KNaLiAs (R3m)

KNaLiAs was modelled from KNaLiP (R3m) by replacing P by As.

Method
The geometry is from r2SCAN (VASP, 520 eV cutoff) under symmetry constraints. Single-point runs followed with the hybrid HSE06 (VASP).

Computing times, on virtual CPUs of a shared Intel Xeon server
Method | k-points | One run
r2SCAN (VASP) | 10×10×10 | 3.7 min on 1 CPU
TPSS (VASP) | 10×10×10 | 12 min on 1 CPU
OFR2 (VASP) | 10×10×10 | 12 min on 2 CPUs
HSE06 (VASP) | 6×6×6 | 5.8 min on 16 CPUs
One run is the wall time to compute the 4-atom cell from scratch, at fixed geometry with those k-points, plus any analysis of its bands, orbitals and charges, which differs between methods.

A mobility here is the drift mobility that phonons alone allow, with no impurities, defects or alloy disorder; a Hall mobility can be 0.6 to 2 times that. It is from the Boltzmann equation at the r2SCAN geometry, with bands fitted to a separate HSE06 run and spin–orbit coupling added. The phonons and couplings are PBEsol's, as the program for them takes no meta-GGA. The phonons are adjusted to match the speeds of sound and zone-centre vibrations of r2SCAN (VASP), and PBEsol's permittivity is lowered by a rule tuned to measured ones. In tests with r2SCAN the mobility was 0.7 to 1.2 times the highest measured one for the purest crystals (Si, Ge, GaAs and InP). Across 33 crystals this ratio was typically 1.3, as it was with PBEsol, and between 0.8 and 5 in four cases out of five. A change of under about 10% can be numerical.

Structure
The crystal is trigonal (R3m). Its primitive cell in extended XYZ format, in Å:
4
Lattice="-2.3564 4.0814 0 2.3564 4.0814 0 -2.3564 -1.3605 -5.8451" pbc="T T T"
Li 0 5.442 -2.219
Na -2.356 4.081 -3.246
As 0 2.721 -2.227
K 0 2.721 -5.834

Properties
Property | r2SCAN | HSE06
Band gap (eV) | 0.38 | 0.56
Formation energy (eV/atom) | −0.582 | n/a
Volume per atom (Å³) | 28.11 | n/a
Electron mobility at 300 K (mean over directions), in cm²/(V s) | 469 | n/a

In r2SCAN the valence edge is mainly As p; the conduction edge is mainly As s and K s. Local-orbital PBEsol in the program SIESTA disagrees on the band gap, giving 0.00 eV. PBEsol in the program Quantum ESPRESSO disagrees on the band gap, giving 0.00 eV.

Stability
At 0 K, r2SCAN finds no imaginary vibration at the zone centre.